Relaxed structures: Ga4Te2SeS

In Ga4Te2SeS, one S atom in 4 was replaced by P, Cl or Sb. All runs used one cell of 32 atoms, in which the atoms and the lattice relaxed.

Ga4Te2SeS (P3m1), relaxed in PBE+D3(BJ) (VASP):
{"group": "P3m1", "cell": {"a": 3.899, "c": 16.083}, "sites": [["Ga", "1b", "1/3", "2/3", 0.1692], ["Ga", "1b", "1/3", "2/3", 0.322], ["Ga", "1c", "2/3", "1/3", 0.6761], ["Ga", "1c", "2/3", "1/3", 0.8271], ["S", "1c", "2/3", "1/3", 0.1112], ["Se", "1c", "2/3", "1/3", 0.3915], ["Te", "1b", "1/3", "2/3", 0.5913], ["Te", "1b", "1/3", "2/3", 0.9115]]}

Ga4Te2SeS (P3m1), relaxed in r2SCAN+D4 (VASP):
{"group": "P3m1", "cell": {"a": 3.888, "c": 16.405}, "sites": [["Ga", "1a", 0, 0, 0.1714], ["Ga", "1a", 0, 0, 0.3202], ["Ga", "1c", "2/3", "1/3", 0.678], ["Ga", "1c", "2/3", "1/3", 0.8253], ["S", "1c", "2/3", "1/3", 0.1152], ["Se", "1c", "2/3", "1/3", 0.3868], ["Te", "1a", 0, 0, 0.5962], ["Te", "1a", 0, 0, 0.9069]]}

P substituting for S in Ga4Te2SeS (P3m1), 1 in 4, spin-polarized, relaxed in PBE+D3(BJ) (VASP):
{"group": "P3m1", "cell": {"a": 7.806, "c": 15.859}, "sites": [["Ga", "1a", 0, 0, 0.1702], ["Ga", "1a", 0, 0, 0.3234], ["Ga", "1c", "2/3", "1/3", 0.6769], ["Ga", "1c", "2/3", "1/3", 0.8322], ["Ga", "3d", 0.0002, 0.5001, 0.17], ["Ga", "3d", 0.0002, 0.5001, 0.3235], ["Ga", "3d", 0.1598, 0.3196, 0.8358], ["Ga", "3d", 0.1666, 0.3332, 0.6797], ["P", "1a", 0, 0, 0.9005], ["S", "3d", 0.0008, 0.5004, 0.8878], ["Se", "1a", 0, 0, 0.608], ["Se", "3d", 0.0006, 0.5003, 0.6079], ["Te", "1c", "2/3", "1/3", 0.0848], ["Te", "1c", "2/3", "1/3", 0.4089], ["Te", "3d", 0.1664, 0.3329, 0.0847], ["Te", "3d", 0.1666, 0.3333, 0.4091]]}

Cl substituting for S in Ga4Te2SeS (P3m1), 1 in 4, spin-polarized, relaxed in PBE+D3(BJ) (VASP):
{"group": "P3m1", "cell": {"a": 7.857, "c": 16.054}, "sites": [["Cl", "1a", 0, 0, 0.8757], ["Ga", "1a", 0, 0, 0.1734], ["Ga", "1a", 0, 0, 0.3246], ["Ga", "1c", "2/3", "1/3", 0.6809], ["Ga", "1c", "2/3", "1/3", 0.8358], ["Ga", "3d", 0.0011, 0.5005, 0.3236], ["Ga", "3d", 0.0016, 0.5008, 0.1721], ["Ga", "3d", 0.1703, 0.3406, 0.6769], ["Ga", "3d", 0.1892, 0.3785, 0.8279], ["S", "3d", 0.0036, 0.5018, 0.8942], ["Se", "1a", 0, 0, 0.6145], ["Se", "3d", 0.502, 0.004, 0.6084], ["Te", "1c", "2/3", "1/3", 0.0894], ["Te", "1c", "2/3", "1/3", 0.4068], ["Te", "3d", 0.1659, 0.3318, 0.0883], ["Te", "3d", 0.1668, 0.3337, 0.4083]]}

Sb substituting for S in Ga4Te2SeS (P3m1), 1 in 4, spin-polarized, relaxed in PBE+D3(BJ) (VASP):
{"group": "P3m1", "cell": {"a": 7.87, "c": 16.006}, "sites": [["Ga", "1a", 0, 0, 0.1734], ["Ga", "1a", 0, 0, 0.3251], ["Ga", "1c", "2/3", "1/3", 0.674], ["Ga", "1c", "2/3", "1/3", 0.8281], ["Ga", "3d", 0.1676, 0.3352, 0.6766], ["Ga", "3d", 0.1683, 0.3367, 0.8311], ["Ga", "3d", 0.5005, 0.0009, 0.3252], ["Ga", "3d", 0.5013, 0.0026, 0.1729], ["S", "3d", 0.0021, 0.5011, 0.8842], ["Sb", "1a", 0, 0, 0.9113], ["Se", "1a", 0, 0, 0.6082], ["Se", "3d", 0.5005, 0.0009, 0.6058], ["Te", "1c", "2/3", "1/3", 0.087], ["Te", "1c", "2/3", "1/3", 0.4097], ["Te", "3d", 0.1668, 0.3336, 0.4087], ["Te", "3d", 0.167, 0.334, 0.0897]]}

Sb substituting for S in Ga4Te2SeS (P3m1), 1 in 4, spin-polarized, relaxed in r2SCAN+D4 (VASP):
{"group": "P3m1", "cell": {"a": 7.854, "c": 16.284}, "sites": [["Ga", "1a", 0, 0, 0.1739], ["Ga", "1a", 0, 0, 0.3224], ["Ga", "1c", "2/3", "1/3", 0.6756], ["Ga", "1c", "2/3", "1/3", 0.826], ["Ga", "3d", 0.1673, 0.3345, 0.6794], ["Ga", "3d", 0.1687, 0.3374, 0.8305], ["Ga", "3d", 0.5, 0.0001, 0.3228], ["Ga", "3d", 0.5005, 0.0009, 0.1739], ["S", "3d", 0.0017, 0.5009, 0.8809], ["Sb", "1a", 0, 0, 0.9072], ["Se", "1a", 0, 0, 0.6133], ["Se", "3d", 0.5001, 0.0002, 0.611], ["Te", "1c", "2/3", "1/3", 0.0921], ["Te", "1c", "2/3", "1/3", 0.4038], ["Te", "3d", 0.1666, 0.3332, 0.4035], ["Te", "3d", 0.1669, 0.3338, 0.0933]]}
